Relaxed structures: WS3

Hydrostatic pressure was applied to WS3. The atoms and the lattice relaxed at each pressure.

WS3 (Pbcn), relaxed in rev-vdW-DF2 (VASP):
{"group": "Pbcn", "cell": {"a": 8.261, "b": 11.34, "c": 8.261}, "sites": [["S", "8d", 0.0001, 0.2484, 0.6097], ["S", "8d", 0.1403, 0.2491, 0.2501], ["S", "8d", 0.247, 0.4924, 0.4997], ["W", "8d", 0.2494, 0.3051, 0.5]]}

WS3 (Pbcn), relaxed in r2SCAN+D3(BJ) (VASP):
{"group": "Pbcn", "cell": {"a": 8.199, "b": 11.382, "c": 8.199}, "sites": [["S", "8d", 0.0001, 0.2486, 0.6118], ["S", "8d", 0.1382, 0.2492, 0.2501], ["S", "8d", 0.2472, 0.4905, 0.4997], ["W", "8d", 0.2494, 0.3052, 0.5]]}

WS3 (started in Pbcn), at 0.5 GPa, relaxed in rev-vdW-DF2 (VASP):
{"group": "P2_1/c", "cell": {"a": 8.255, "b": 8.257, "c": 13.843, "beta": 126.55}, "sites": [["S", "4e", 0.1087, 0.2499, 0.7484], ["S", "4e", 0.2479, 0.6102, 0.248], ["S", "4e", 0.248, 0.6104, 0.748], ["S", "4e", 0.2499, 0.0011, 0.9962], ["S", "4e", 0.2578, 0.0003, 0.5038], ["S", "4e", 0.3891, 0.2498, 0.2493], ["W", "4e", 0.056, 0.0001, 0.8053], ["W", "4e", 0.4456, 0.0003, 0.6947]]}

WS3 (started in Pbcn), at 0.5 GPa, relaxed in r2SCAN+D3(BJ) (VASP):
{"group": "P2_1/c", "cell": {"a": 8.191, "b": 8.191, "c": 13.866, "beta": 126.1}, "sites": [["S", "4e", 0.1106, 0.7498, 0.2485], ["S", "4e", 0.2478, 0.5005, 0.4936], ["S", "4e", 0.248, 0.1121, 0.7481], ["S", "4e", 0.2481, 0.1123, 0.2481], ["S", "4e", 0.2605, 0, 0.5063], ["S", "4e", 0.3867, 0.7499, 0.7491], ["W", "4e", 0.0561, 0.5, 0.3055], ["W", "4e", 0.4454, 0.5001, 0.1945]]}

WS3 (started in Pbcn), at 1 GPa, relaxed in rev-vdW-DF2 (VASP):
{"group": "P2_1/c", "cell": {"a": 8.255, "b": 8.251, "c": 13.678, "beta": 127.06}, "sites": [["S", "4e", 0.1083, 0.7497, 0.2475], ["S", "4e", 0.2465, 0.1104, 0.7465], ["S", "4e", 0.2466, 0.111, 0.2465], ["S", "4e", 0.256, 0.5017, 0.4995], ["S", "4e", 0.2573, 0.5004, 0.0005], ["S", "4e", 0.388, 0.7499, 0.7488], ["W", "4e", 0.0563, 0, 0.8052], ["W", "4e", 0.4463, 0.5003, 0.1948]]}

WS3 (started in Pbcn), at 1.5 GPa, relaxed in rev-vdW-DF2 (VASP):
{"group": "P2_1/c", "cell": {"a": 8.248, "b": 8.247, "c": 13.545, "beta": 127.46}, "sites": [["S", "4e", 0.1094, 0.7496, 0.2478], ["S", "4e", 0.2468, 0.1112, 0.7472], ["S", "4e", 0.2476, 0.1118, 0.2472], ["S", "4e", 0.2529, 0.5008, 0.9976], ["S", "4e", 0.2572, 0.5017, 0.5024], ["S", "4e", 0.3876, 0.7499, 0.7492], ["W", "4e", 0.0555, 0.5, 0.305], ["W", "4e", 0.4458, 0.5002, 0.195]]}
